Relaxed structures: MnPdGe

In MnPdGe, a fraction x of the Mn atoms was replaced by Ni. Every composition used one cell of 9 atoms with 3 of these sites, and the atoms and the lattice relaxed.

MnPdGe (P-62m), spin-polarized, relaxed in AM05 (VASP):
{"group": "P-62m", "cell": {"a": 7.003, "c": 3.009}, "sites": [["Ge", "1b", 0, 0, 0.5], ["Ge", "2c", "1/3", "2/3", 0], ["Mn", "3g", 0, 0.6232, 0.5], ["Pd", "3f", 0, 0.2925, 0]]}

Mn2NiPd3Ge3 (Amm2), spin-polarized, unstable to distortion according to a learned potential, relaxed in AM05 (VASP):
{"group": "Amm2", "cell": {"a": 2.921, "b": 12.225, "c": 6.982}, "sites": [["Ge", "2b", 0.5, 0, 0.0129], ["Ge", "4d", 0, 0.1594, 0.4961], ["Mn", "4e", 0.5, 0.1877, 0.8126], ["Ni", "2b", 0.5, 0, 0.3707], ["Pd", "2a", 0, 0, 0.713], ["Pd", "4d", 0, 0.1507, 0.143]]}

MnNi2Pd3Ge3 (Amm2), spin-polarized, relaxed in AM05 (VASP):
{"group": "Amm2", "cell": {"a": 3.0, "b": 11.542, "c": 7.119}, "sites": [["Ge", "2b", 0.5, 0, 0.0292], ["Ge", "4d", 0, 0.18, 0.4957], ["Mn", "2b", 0.5, 0, 0.6162], ["Ni", "4e", 0.5, 0.1914, 0.1812], ["Pd", "2a", 0, 0, 0.3084], ["Pd", "4d", 0, 0.1318, 0.8462]]}

NiPdGe (P-62m), relaxed in PBEsol (Quantum ESPRESSO):
{"group": "P-62m", "cell": {"a": 6.843, "c": 2.936}, "sites": [["Ge", "1b", 0, 0, 0.5], ["Ge", "2c", "1/3", "2/3", 0], ["Ni", "3g", 0, 0.6266, 0.5], ["Pd", "3f", 0, 0.2929, 0]]}

NiPdGe (P-62m), relaxed in AM05 (VASP):
{"group": "P-62m", "cell": {"a": 6.848, "c": 2.923}, "sites": [["Ge", "1b", 0, 0, 0.5], ["Ge", "2c", "1/3", "2/3", 0], ["Ni", "3g", 0, 0.6268, 0.5], ["Pd", "3f", 0, 0.2931, 0]]}
